Relaxed structures: CdO

Films of CdO with (001) faces were cut to different thicknesses. Each has the bulk's composition, and bare surfaces. The in-plane lattice was held at the bulk's, and all atoms relaxed.

CdO (Fm-3m), relaxed in SOGGA (VASP):
{"group": "Fm-3m", "cell": {"a": 4.695}, "sites": [["Cd", "4a", 0, 0, 0], ["O", "4b", 0, 0, 0.5]]}

CdO (Fm-3m), relaxed in r2SCAN+D4 (VASP):
{"group": "Fm-3m", "cell": {"a": 4.711}, "sites": [["Cd", "4a", 0, 0, 0], ["O", "4b", 0, 0, 0.5]]}

The (001) surface of CdO (Fm-3m), 7.1 Å film, relaxed in r2SCAN (VASP):
6
Lattice="3.3407 0 0 0 3.3407 0 0 0 17.7039" pbc="T T F"
O 0 0 6.484
Cd 1.67 1.67 6.504
Cd 0 0 8.852
O 1.67 1.67 8.852
O 0 0 11.22
Cd 1.67 1.67 11.2

The (001) surface of CdO (Fm-3m), 7.1 Å film, relaxed in SOGGA (VASP):
6
Lattice="3.32 0 0 0 3.32 0 0 0 17.7039" pbc="T T F"
O 0 0 6.497
Cd 1.66 1.66 6.524
Cd 0 0 8.852
O 1.66 1.66 8.852
O 0 0 11.207
Cd 1.66 1.66 11.18

The (001) surface of CdO (Fm-3m), 7.1 Å film, relaxed in LDA (CP2K):
6
Lattice="3.3009 0 0 0 3.3009 0 0 0 17.7039" pbc="T T F"
O 0 0 6.524
Cd 1.65 1.65 6.524
Cd 0 0 8.852
O 1.65 1.65 8.852
O 0 0 11.18
Cd 1.65 1.65 11.18

The (001) surface of CdO (Fm-3m), 11.8 Å film, relaxed in r2SCAN (VASP):
10
Lattice="3.3407 0 0 0 3.3407 0 0 0 22.4078" pbc="T T F"
O 0 0 6.47
Cd 1.67 1.67 6.49
Cd 0 0 8.836
O 1.67 1.67 8.84
O 0 0 11.204
Cd 1.67 1.67 11.204
Cd 0 0 13.572
O 1.67 1.67 13.568
O 0 0 15.937
Cd 1.67 1.67 15.918

The (001) surface of CdO (Fm-3m), 11.8 Å film, relaxed in SOGGA (VASP):
10
Lattice="3.32 0 0 0 3.32 0 0 0 22.4078" pbc="T T F"
O 0 0 6.498
Cd 1.66 1.66 6.53
Cd 0 0 8.85
O 1.66 1.66 8.86
O 0 0 11.204
Cd 1.66 1.66 11.204
O 1.66 1.66 13.547
Cd 0 0 13.558
O 0 0 15.909
Cd 1.66 1.66 15.878

The (001) surface of CdO (Fm-3m), 11.8 Å film, relaxed in LDA (CP2K):
10
Lattice="3.3009 0 0 0 3.3009 0 0 0 22.4078" pbc="T T F"
O 0 0 6.539
Cd 1.65 1.65 6.54
Cd 0 0 8.866
O 1.65 1.65 8.868
O 0 0 11.204
Cd 1.65 1.65 11.204
Cd 0 0 13.542
O 1.65 1.65 13.54
O 0 0 15.869
Cd 1.65 1.65 15.868

The (001) surface of CdO (Fm-3m), 16.5 Å film, relaxed in r2SCAN (VASP):
14
Lattice="3.3407 0 0 0 3.3407 0 0 0 27.1117" pbc="T T F"
O 0 0 6.463
Cd 1.67 1.67 6.482
Cd 0 0 8.826
O 1.67 1.67 8.832
O 0 0 11.191
Cd 1.67 1.67 11.193
Cd 0 0 13.556
O 1.67 1.67 13.556
O 0 0 15.92
Cd 1.67 1.67 15.919
Cd 0 0 18.285
O 1.67 1.67 18.28
O 0 0 20.649
Cd 1.67 1.67 20.629

The (001) surface of CdO (Fm-3m), 16.5 Å film, relaxed in PBEsol (VASP):
14
Lattice="3.3285 0 0 0 3.3285 0 0 0 27.1117" pbc="T T F"
O 0 0 6.487
Cd 1.664 1.664 6.512
Cd 0 0 8.842
O 1.664 1.664 8.85
O 0 0 11.2
Cd 1.664 1.664 11.201
Cd 0 0 13.556
O 1.664 1.664 13.556
O 0 0 15.912
Cd 1.664 1.664 15.91
Cd 0 0 18.27
O 1.664 1.664 18.261
O 0 0 20.625
Cd 1.664 1.664 20.6

The (001) surface of CdO (Fm-3m), 16.5 Å film, relaxed in SOGGA (VASP):
14
Lattice="3.32 0 0 0 3.32 0 0 0 27.1117" pbc="T T F"
O 0 0 6.504
Cd 1.66 1.66 6.536
Cd 0 0 8.855
O 1.66 1.66 8.867
O 0 0 11.207
Cd 1.66 1.66 11.209
Cd 0 0 13.556
O 1.66 1.66 13.556
O 0 0 15.905
Cd 1.66 1.66 15.903
O 1.66 1.66 18.245
Cd 0 0 18.257
O 0 0 20.608
Cd 1.66 1.66 20.575

The (001) surface of CdO (Fm-3m), 16.5 Å film, relaxed in LDA (CP2K):
14
Lattice="3.3009 0 0 0 3.3009 0 0 0 27.1117" pbc="T T F"
O 0 0 6.56
Cd 1.65 1.65 6.561
Cd 0 0 8.886
O 1.65 1.65 8.889
O 0 0 11.221
Cd 1.65 1.65 11.221
Cd 0 0 13.556
O 1.65 1.65 13.556
O 0 0 15.89
Cd 1.65 1.65 15.89
Cd 0 0 18.226
O 1.65 1.65 18.223
O 0 0 20.552
Cd 1.65 1.65 20.55

The (001) surface of CdO (Fm-3m), 21.2 Å film, relaxed in r2SCAN (VASP):
18
Lattice="3.3407 0 0 0 3.3407 0 0 0 31.8155" pbc="T T F"
O 0 0 6.442
Cd 1.67 1.67 6.463
Cd 0 0 8.808
O 1.67 1.67 8.813
O 0 0 11.175
Cd 1.67 1.67 11.177
Cd 0 0 13.542
O 1.67 1.67 13.542
O 0 0 15.908
Cd 1.67 1.67 15.908
Cd 0 0 18.274
O 1.67 1.67 18.273
O 0 0 20.641
Cd 1.67 1.67 20.639
Cd 0 0 23.008
O 1.67 1.67 23.003
O 0 0 25.374
Cd 1.67 1.67 25.352

The (001) surface of CdO (Fm-3m), 21.2 Å film, relaxed in PBEsol (VASP):
18
Lattice="3.3285 0 0 0 3.3285 0 0 0 31.8155" pbc="T T F"
O 0 0 6.482
Cd 1.664 1.664 6.507
Cd 0 0 8.837
O 1.664 1.664 8.846
O 0 0 11.195
Cd 1.664 1.664 11.197
Cd 0 0 13.551
O 1.664 1.664 13.552
O 0 0 15.908
Cd 1.664 1.664 15.908
Cd 0 0 18.264
O 1.664 1.664 18.263
O 0 0 20.62
Cd 1.664 1.664 20.619
Cd 0 0 22.979
O 1.664 1.664 22.97
O 0 0 25.333
Cd 1.664 1.664 25.309

The (001) surface of CdO (Fm-3m), 21.2 Å film, relaxed in SOGGA (VASP):
18
Lattice="3.32 0 0 0 3.32 0 0 0 31.8155" pbc="T T F"
O 0 0 6.503
Cd 1.66 1.66 6.535
Cd 0 0 8.855
O 1.66 1.66 8.866
O 0 0 11.208
Cd 1.66 1.66 11.21
Cd 0 0 13.559
O 1.66 1.66 13.56
O 0 0 15.908
Cd 1.66 1.66 15.908
Cd 0 0 18.257
O 1.66 1.66 18.256
O 0 0 20.607
Cd 1.66 1.66 20.605
O 1.66 1.66 22.95
Cd 0 0 22.961
O 0 0 25.312
Cd 1.66 1.66 25.28

The (001) surface of CdO (Fm-3m), 21.2 Å film, relaxed in r2SCAN+D4 (VASP):
18
Lattice="3.3309 0 0 0 3.3309 0 0 0 31.8155" pbc="T T F"
O 0 0 6.458
Cd 1.665 1.665 6.48
Cd 0 0 8.827
O 1.665 1.665 8.827
O 0 0 11.185
Cd 1.665 1.665 11.189
Cd 0 0 13.546
O 1.665 1.665 13.545
O 0 0 15.908
Cd 1.665 1.665 15.908
Cd 0 0 18.269
O 1.665 1.665 18.27
O 0 0 20.63
Cd 1.665 1.665 20.627
Cd 0 0 22.989
O 1.665 1.665 22.988
Cd 1.665 1.665 25.336
O 0 0 25.358

The (001) surface of CdO (Fm-3m), 21.2 Å film, relaxed in LDA (CP2K):
18
Lattice="3.3009 0 0 0 3.3009 0 0 0 31.8155" pbc="T T F"
O 0 0 6.574
Cd 1.65 1.65 6.574
Cd 0 0 8.9
O 1.65 1.65 8.903
O 0 0 11.237
Cd 1.65 1.65 11.236
Cd 0 0 13.572
O 1.65 1.65 13.574
O 0 0 15.908
Cd 1.65 1.65 15.908
Cd 0 0 18.243
O 1.65 1.65 18.242
O 0 0 20.578
Cd 1.65 1.65 20.579
Cd 0 0 22.915
O 1.65 1.65 22.913
O 0 0 25.242
Cd 1.65 1.65 25.242
